NaCuS (P-6m2)

The starting structure is a calculated one from the Alexandria database (agm001265015).

How was it computed?
VASP relaxed the cell in r2SCAN, with PBE PAW potentials (Na_pv, S, Cu), a 520 eV cutoff, Gaussian smearing of 0.02 eV. That geometry also served for the hybrid HSE06 (VASP).

Computing times, on virtual CPUs of a shared Intel Xeon server
Method | k-points | One run
r2SCAN (VASP) | 9×9×7 | 78 s on 1 CPU
revTPSS (VASP) | 9×9×7 | 1.8 min on 1 CPU
HSE06 (VASP) | 5×5×4 | 2.8 min on 1 CPU
r2SCAN0 (VASP) | 5×5×4 | 3.4 min on 1 CPU
RPA@r2SCAN (VASP) | n/a | 52 min on 8 CPUs
One run is the wall time to compute the 3-atom cell from scratch, at fixed geometry with those k-points, plus any analysis of its bands, orbitals and charges, which differs between methods. The RPA's time for a cell covers about twenty starts of its program, on the primitive cell and several k-meshes, which count as one run.

The formation energy's elemental references include the S8 molecule. For the thermal conductivity, force constants were fitted to randomly displaced supercells, with k-meshes of their own, for the phonons' Boltzmann equation with three-phonon, four-phonon and isotope scattering. The crystal is perfect, ordered and at its 0 K volume, and conduction and scattering by electrons are left out. With r2SCAN or PBEsol, half of about 90 measured crystals came within a fifth and nine in ten within a factor of 2, not counting the softest and most anharmonic, for which no value is given. Heat that tunnels between modes is added, by Wigner's formula. Where no program gave Born charges under r2SCAN, PBEsol's were used, which in eleven tests changed a value by up to 4%. Where vibrations are sensitive to thermal motion, as here, PBEsol has typically come out a sixth too low.

Where are the atoms?
The crystal is hexagonal (P-6m2). Its primitive cell in JSON:
{"lattice_angstrom": [[3.8831, 0.0, 0.0], [-1.9415, 3.3628, 0.0], [0.0, 0.0, 4.1192]], "species": ["Na", "S", "Cu"], "fractional": [[0.0, 0.0, 0.0], [0.6667, 0.3333, 0.5], [0.3333, 0.6667, 0.5]]}

What is known of its stability?
At 0 K, PBEsol in the program VASP finds no imaginary vibration at the zone centre. The RPA's numerical error is about 5 meV per atom in a crystal with a clear gap and 15 in one without, or at times three times that, so it doesn't resolve smaller differences. In RPA@r2SCAN (VASP), at the r2SCAN geometry, this crystal's formation energy from the elements is −0.873 eV/atom.

What does the calculation predict?
Method | Band gap (eV) | Formation energy (eV/atom) | Volume per atom (Å³) | Mean lattice thermal conductivity at 300 K (W/(m K))
r2SCAN | 0.59 | −0.799 | 17.93 | 2.89
HSE06 | 1.35 | n/a | n/a | n/a

In r2SCAN the gap is indirect; the valence edge is mainly Cu d and S p; the conduction edge is mainly S s and Cu d. In GPAW, PBEsol gives a mean lattice thermal conductivity at 300 K of 2.85 W/(m K) (while in VASP it gives 3.10 W/(m K)). r2SCAN0 typically makes a semiconductor's gap 0.7 eV too wide. The hybrid r2SCAN0 in the program VASP disagrees on the band gap, giving 2.30 eV. Local-orbital PBEsol in the program GPAW disagrees on the band gap, giving 0.14 eV.